Relaxed structures: RbZn4P2As

In RbZn4P2As, every Rb atom was replaced by K or Cs. Each began in the structure of RbZn4P2As, and the atoms and the lattice relaxed within its symmetry.

RbZn4P2As (P4/mmm), relaxed in PBEsol+SOC (our DFT code):
{"group": "P4/mmm", "cell": {"a": 4.039, "c": 10.142}, "sites": [["As", "1b", 0, 0, 0.5], ["P", "2h", 0.5, 0.5, 0.21], ["Rb", "1a", 0, 0, 0], ["Zn", "4i", 0, 0.5, 0.3369]]}

KZn4P2As (P4/mmm), relaxed in PBEsol (GPAW):
{"group": "P4/mmm", "cell": {"a": 4.02, "c": 9.944}, "sites": [["As", "1b", 0, 0, 0.5], ["K", "1a", 0, 0, 0], ["P", "2h", 0.5, 0.5, 0.202], ["Zn", "4i", 0, 0.5, 0.3331]]}

KZn4P2As (P4/mmm), relaxed in r2SCAN (our DFT code):
{"group": "P4/mmm", "cell": {"a": 4.053, "c": 10.082}, "sites": [["As", "1b", 0, 0, 0.5], ["K", "1a", 0, 0, 0], ["P", "2h", 0.5, 0.5, 0.2071], ["Zn", "4i", 0, 0.5, 0.3346]]}

KZn4P2As (P4/mmm), relaxed in PBEsol+SOC (our DFT code):
{"group": "P4/mmm", "cell": {"a": 4.022, "c": 9.967}, "sites": [["As", "1b", 0, 0, 0.5], ["K", "1a", 0, 0, 0], ["P", "2h", 0.5, 0.5, 0.2031], ["Zn", "4i", 0, 0.5, 0.3335]]}

CsZn4P2As (P4/mmm), relaxed in HSE06 (our DFT code):
{"group": "P4/mmm", "cell": {"a": 4.132, "c": 10.578}, "sites": [["As", "1b", 0, 0, 0.5], ["Cs", "1a", 0, 0, 0], ["P", "2h", 0.5, 0.5, 0.2239], ["Zn", "4i", 0, 0.5, 0.3431]]}

CsZn4P2As (P4/mmm), relaxed in PBEsol (GPAW):
{"group": "P4/mmm", "cell": {"a": 4.058, "c": 10.359}, "sites": [["As", "1b", 0, 0, 0.5], ["Cs", "1a", 0, 0, 0], ["P", "2h", 0.5, 0.5, 0.2177], ["Zn", "4i", 0, 0.5, 0.3409]]}

CsZn4P2As (P4/mmm), relaxed in PBEsol+SOC (our DFT code):
{"group": "P4/mmm", "cell": {"a": 4.059, "c": 10.358}, "sites": [["As", "1b", 0, 0, 0.5], ["Cs", "1a", 0, 0, 0], ["P", "2h", 0.5, 0.5, 0.2179], ["Zn", "4i", 0, 0.5, 0.3409]]}

KZn4P2As (P4/mmm), held on the lattice of RbZn4P2As, relaxed in HSE06 (our DFT code):
{"group": "P4/mmm", "cell": {"a": 4.11, "c": 10.332}, "sites": [["As", "1b", 0, 0, 0.5], ["K", "1a", 0, 0, 0], ["P", "2h", 0.5, 0.5, 0.2133], ["Zn", "4i", 0, 0.5, 0.3375]]}

KZn4P2As (P4/mmm), held on the lattice of RbZn4P2As, relaxed in PBEsol (GPAW):
{"group": "P4/mmm", "cell": {"a": 4.038, "c": 10.132}, "sites": [["As", "1b", 0, 0, 0.5], ["K", "1a", 0, 0, 0], ["P", "2h", 0.5, 0.5, 0.2071], ["Zn", "4i", 0, 0.5, 0.3354]]}

KZn4P2As (P4/mmm), held on the lattice of RbZn4P2As, relaxed in r2SCAN (our DFT code):
{"group": "P4/mmm", "cell": {"a": 4.072, "c": 10.277}, "sites": [["As", "1b", 0, 0, 0.5], ["K", "1a", 0, 0, 0], ["P", "2h", 0.5, 0.5, 0.212], ["Zn", "4i", 0, 0.5, 0.3369]]}

KZn4P2As (P4/mmm), held on the lattice of RbZn4P2As, relaxed in PBEsol+SOC (our DFT code):
{"group": "P4/mmm", "cell": {"a": 4.039, "c": 10.142}, "sites": [["As", "1b", 0, 0, 0.5], ["K", "1a", 0, 0, 0], ["P", "2h", 0.5, 0.5, 0.2078], ["Zn", "4i", 0, 0.5, 0.3357]]}
